Relaxed structures: Sn5Ge3O8

In Sn5Ge3O8, every Ge atom was replaced by Mg or Cd. Each began in the structure of Sn5Ge3O8, and the atoms and the lattice relaxed within its symmetry.

Sn5Cd3O8 (Cm), held on the lattice of Sn5Ge3O8, relaxed in rVV10:
{"group": "Cm", "cell": {"a": 23.824, "b": 4.533, "c": 5.339, "beta": 99.31}, "sites": [["Cd", "2a", 0.0086, 0, 0.988], ["Cd", "2a", 0.2572, 0.5, 0.7877], ["Cd", "2a", 0.3847, 0.5, 0.2813], ["O", "2a", 0.1623, 0.5, 0.8197], ["O", "2a", 0.1678, 0, 0.1375], ["O", "2a", 0.232, 0, 0.6867], ["O", "2a", 0.2333, 0.5, 0.3304], ["O", "2a", 0.3556, 0.5, 0.8505], ["O", "2a", 0.4015, 0, 0.4205], ["O", "2a", 0.4766, 0, 0.8887], ["O", "2a", 0.4798, 0.5, 0.3666], ["Sn", "2a", 0.1427, 0, 0.7256], ["Sn", "2a", 0.1433, 0.5, 0.1984], ["Sn", "2a", 0.2564, 0, 0.3107], ["Sn", "2a", 0.3825, 0, 0.8039], ["Sn", "2a", 0.4987, 0, 0.487]]}
